Relaxed structures: Ge2Si3C2

Hydrostatic pressure was applied to Ge2Si3C2. The atoms and the lattice relaxed at each pressure.

Ge2Si3C2 (R3m), relaxed in PBEsol (VASP):
{"group": "R3m", "cell": {"a": 3.392, "c": 61.992}, "sites": [["C", "3a", 0, 0, 0.217], ["C", "3a", 0, 0, 0.472], ["C", "3a", 0, 0, 0.6347], ["C", "3a", 0, 0, 0.9257], ["Ge", "3a", 0, 0, 0.3485], ["Ge", "3a", 0, 0, 0.6023], ["Ge", "3a", 0, 0, 0.7949], ["Ge", "3a", 0, 0, 0.8937], ["Si", "3a", 0, 0, 0.0344], ["Si", "3a", 0, 0, 0.0716], ["Si", "3a", 0, 0, 0.1865], ["Si", "3a", 0, 0, 0.3101], ["Si", "3a", 0, 0, 0.5024], ["Si", "3a", 0, 0, 0.7561]]}

Ge2Si3C2 (R3m), at 1.5 GPa, relaxed in r2SCAN (VASP):
{"group": "R3m", "cell": {"a": 3.426, "c": 61.129}, "sites": [["C", "3a", 0, 0, 0.2167], ["C", "3a", 0, 0, 0.4714], ["C", "3a", 0, 0, 0.6354], ["C", "3a", 0, 0, 0.9259], ["Ge", "3a", 0, 0, 0.3496], ["Ge", "3a", 0, 0, 0.6027], ["Ge", "3a", 0, 0, 0.7942], ["Ge", "3a", 0, 0, 0.8936], ["Si", "3a", 0, 0, 0.0342], ["Si", "3a", 0, 0, 0.072], ["Si", "3a", 0, 0, 0.1859], ["Si", "3a", 0, 0, 0.311], ["Si", "3a", 0, 0, 0.5022], ["Si", "3a", 0, 0, 0.7551]]}

Ge2Si3C2 (R3m), at 1.5 GPa, relaxed in PBEsol (VASP):
{"group": "R3m", "cell": {"a": 3.37, "c": 61.951}, "sites": [["C", "3a", 0, 0, 0.0744], ["C", "3a", 0, 0, 0.3654], ["C", "3a", 0, 0, 0.5279], ["C", "3a", 0, 0, 0.783], ["Ge", "3a", 0, 0, 0.1062], ["Ge", "3a", 0, 0, 0.205], ["Ge", "3a", 0, 0, 0.3977], ["Ge", "3a", 0, 0, 0.6517], ["Si", "3a", 0, 0, 0.2436], ["Si", "3a", 0, 0, 0.4976], ["Si", "3a", 0, 0, 0.6901], ["Si", "3a", 0, 0, 0.8134], ["Si", "3a", 0, 0, 0.9284], ["Si", "3a", 0, 0, 0.9655]]}

Ge2Si3C2 (R3m), at 3 GPa, relaxed in r2SCAN (VASP):
{"group": "R3m", "cell": {"a": 3.408, "c": 61.011}, "sites": [["C", "3a", 0, 0, 0.2168], ["C", "3a", 0, 0, 0.4714], ["C", "3a", 0, 0, 0.6354], ["C", "3a", 0, 0, 0.9259], ["Ge", "3a", 0, 0, 0.3495], ["Ge", "3a", 0, 0, 0.6027], ["Ge", "3a", 0, 0, 0.7942], ["Ge", "3a", 0, 0, 0.8937], ["Si", "3a", 0, 0, 0.0342], ["Si", "3a", 0, 0, 0.0719], ["Si", "3a", 0, 0, 0.186], ["Si", "3a", 0, 0, 0.3109], ["Si", "3a", 0, 0, 0.5022], ["Si", "3a", 0, 0, 0.7552]]}

Ge2Si3C2 (R3m), at 3 GPa, relaxed in PBEsol (VASP):
{"group": "R3m", "cell": {"a": 3.35, "c": 61.879}, "sites": [["C", "3a", 0, 0, 0.0744], ["C", "3a", 0, 0, 0.3655], ["C", "3a", 0, 0, 0.5279], ["C", "3a", 0, 0, 0.7829], ["Ge", "3a", 0, 0, 0.1062], ["Ge", "3a", 0, 0, 0.205], ["Ge", "3a", 0, 0, 0.3977], ["Ge", "3a", 0, 0, 0.6519], ["Si", "3a", 0, 0, 0.2435], ["Si", "3a", 0, 0, 0.4976], ["Si", "3a", 0, 0, 0.6902], ["Si", "3a", 0, 0, 0.8133], ["Si", "3a", 0, 0, 0.9285], ["Si", "3a", 0, 0, 0.9654]]}

Ge2Si3C2 (R3m), at 4.5 GPa, relaxed in r2SCAN (VASP):
{"group": "R3m", "cell": {"a": 3.393, "c": 60.875}, "sites": [["C", "3a", 0, 0, 0.2168], ["C", "3a", 0, 0, 0.4714], ["C", "3a", 0, 0, 0.6354], ["C", "3a", 0, 0, 0.926], ["Ge", "3a", 0, 0, 0.3494], ["Ge", "3a", 0, 0, 0.6027], ["Ge", "3a", 0, 0, 0.7941], ["Ge", "3a", 0, 0, 0.8937], ["Si", "3a", 0, 0, 0.0342], ["Si", "3a", 0, 0, 0.0718], ["Si", "3a", 0, 0, 0.186], ["Si", "3a", 0, 0, 0.3109], ["Si", "3a", 0, 0, 0.5021], ["Si", "3a", 0, 0, 0.7553]]}

Ge2Si3C2 (R3m), at 4.5 GPa, relaxed in PBEsol (VASP):
{"group": "R3m", "cell": {"a": 3.332, "c": 61.812}, "sites": [["C", "3a", 0, 0, 0.0744], ["C", "3a", 0, 0, 0.3656], ["C", "3a", 0, 0, 0.5279], ["C", "3a", 0, 0, 0.7829], ["Ge", "3a", 0, 0, 0.1062], ["Ge", "3a", 0, 0, 0.205], ["Ge", "3a", 0, 0, 0.3978], ["Ge", "3a", 0, 0, 0.6521], ["Si", "3a", 0, 0, 0.2433], ["Si", "3a", 0, 0, 0.4977], ["Si", "3a", 0, 0, 0.6903], ["Si", "3a", 0, 0, 0.8132], ["Si", "3a", 0, 0, 0.9285], ["Si", "3a", 0, 0, 0.9652]]}
